Relaxed structures: Si2CO6

A uniaxial stress strained Si2CO6 along [010]. Positive strain is tensile. Indices refer to the conventional cell of the ordered crystal (C2). The atoms and the rest of the lattice relaxed, so that the only stress is the imposed one.

Si2CO6 (C2), -2.4% uniaxial strain along [010], relaxed in LDA (VASP):
{"group": "C2", "cell": {"a": 7.496, "b": 4.687, "c": 5.089, "beta": 90.75}, "sites": [["C", "2a", 0, 0.5292, 0], ["O", "4c", 0.037, 0.3602, 0.7851], ["O", "4c", 0.1446, 0.6996, 0.0586], ["O", "4c", 0.1833, 0.9416, 0.5313], ["Si", "4c", 0.2271, 0.2341, 0.6816]]}

Si2CO6 (C2), -1.2% uniaxial strain along [010], relaxed in LDA (VASP):
{"group": "C2", "cell": {"a": 7.484, "b": 4.744, "c": 5.067, "beta": 90.99}, "sites": [["C", "2a", 0, 0.5264, 0], ["O", "4c", 0.0362, 0.3591, 0.7842], ["O", "4c", 0.1452, 0.6949, 0.0579], ["O", "4c", 0.1838, 0.9474, 0.527], ["Si", "4c", 0.2268, 0.2354, 0.6806]]}

Si2CO6 (C2), +1.2% uniaxial strain along [010], relaxed in LDA (VASP):
{"group": "C2", "cell": {"a": 7.461, "b": 4.86, "c": 5.02, "beta": 91.52}, "sites": [["C", "2a", 0, 0.5209, 0], ["O", "4c", 0.0347, 0.3568, 0.7826], ["O", "4c", 0.1463, 0.6859, 0.0568], ["O", "4c", 0.1852, 0.9587, 0.5178], ["Si", "4c", 0.2262, 0.2382, 0.6785]]}

Si2CO6 (C2), +2.4% uniaxial strain along [010], relaxed in LDA (VASP):
{"group": "C2", "cell": {"a": 7.449, "b": 4.917, "c": 4.995, "beta": 91.76}, "sites": [["C", "2a", 0, 0.5185, 0], ["O", "4c", 0.0341, 0.3559, 0.7818], ["O", "4c", 0.1467, 0.6819, 0.0565], ["O", "4c", 0.1859, 0.9636, 0.5137], ["Si", "4c", 0.226, 0.2394, 0.6773]]}

Si2CO6 (C2), +2.4% uniaxial strain along [010], other dimensions held, relaxed in LDA (VASP):
{"group": "C2", "cell": {"a": 7.473, "b": 4.917, "c": 5.044, "beta": 91.25}, "sites": [["C", "2a", 0, 0.5187, 0], ["O", "4c", 0.0369, 0.3563, 0.7844], ["O", "4c", 0.1452, 0.6826, 0.0601], ["O", "4c", 0.1868, 0.963, 0.5156], ["Si", "4c", 0.2276, 0.2387, 0.6776]]}
